Computed properties of MgInAl2Si2 (Pmn21)

The starting structure is that of MgAlSi (Pnma), with half of the Mg replaced by In in one ordered arrangement.

Structure relaxed by LDA in the program VASP. Relaxed separately: the machine-learned potential PET-MAD-S 1.6.

Computing times, on virtual CPUs of a shared server
Method | k-points | One run
LDA (VASP) | 8×5×4 | 3.6 min on 1 CPU
PET-MAD-S 1.6 | n/a | 1 s on 1 CPU
One run is the wall time to compute the 12-atom cell from scratch, at fixed geometry with those k-points, plus any analysis of its bands, orbitals and charges, which differs between methods.

The density of states is a broadened average over interpolated bands, and can be 20% or more from the value at the Fermi level itself. LDA: This metal's shear constants change too much with the k-mesh or smearing to give.

The crystal is orthorhombic (Pmn21). Its primitive cell in POSCAR format:
MgInAl2Si2
1.0
4.001 0 0
0 7.287 0
0 0 7.5188
Mg Al Si In
2 4 4 2
Direct
0 0.779 0.6605
0.5 0.221 0.1605
0 0.8833 0.0723
0.5 0.6066 0.9294
0 0.3934 0.4294
0.5 0.1167 0.5723
0 0.0444 0.3767
0.5 0.4753 0.6187
0 0.5247 0.1187
0.5 0.9556 0.8767
0.5 0.7392 0.3423
0 0.2608 0.8423

At 0 K, PET-MAD-S 1.6 finds no imaginary vibration in a supercell of 24 atoms. In LDA it is unstable against its elements.

Method | Formation energy (eV/atom) | Volume per atom (Å³) | Bulk modulus (GPa) | Density of states within 0.4 eV of E_F (states/eV per atom)
LDA | 0.036 | 18.27 | 68 | 0.33
PET-MAD-S 1.6 | 0.075 | 18.70 | 66 | n/a

It has no band gap in LDA.